Relaxed structures: CoPtNi

Films of CoPtNi with (11-20) faces were cut to different thicknesses. Each has the bulk's composition, and bare surfaces. The in-plane lattice was held at the bulk's, and all atoms relaxed.

The (11-20) surface of CoPtNi (P3m1), 6.5 Å film, spin-polarized, relaxed in PBEsol (VASP):
15
Lattice="6.2097 0 0 0 4.5336 0 0 0 18.235" pbc="T T F"
Pt 4.1 3.779 6.466
Co 1.996 0.748 6.78
Ni 0.101 2.273 6.752
Pt 4.146 1.511 7.711
Ni 0.054 0.001 7.799
Co 2.017 3.029 7.834
Co 1.981 0.751 9.117
Ni 0.095 2.258 9.117
Pt 4.143 3.775 9.117
Ni 0.054 0.001 10.436
Co 2.017 3.029 10.401
Pt 4.146 1.511 10.524
Co 1.996 0.748 11.455
Ni 0.101 2.273 11.482
Pt 4.1 3.779 11.769
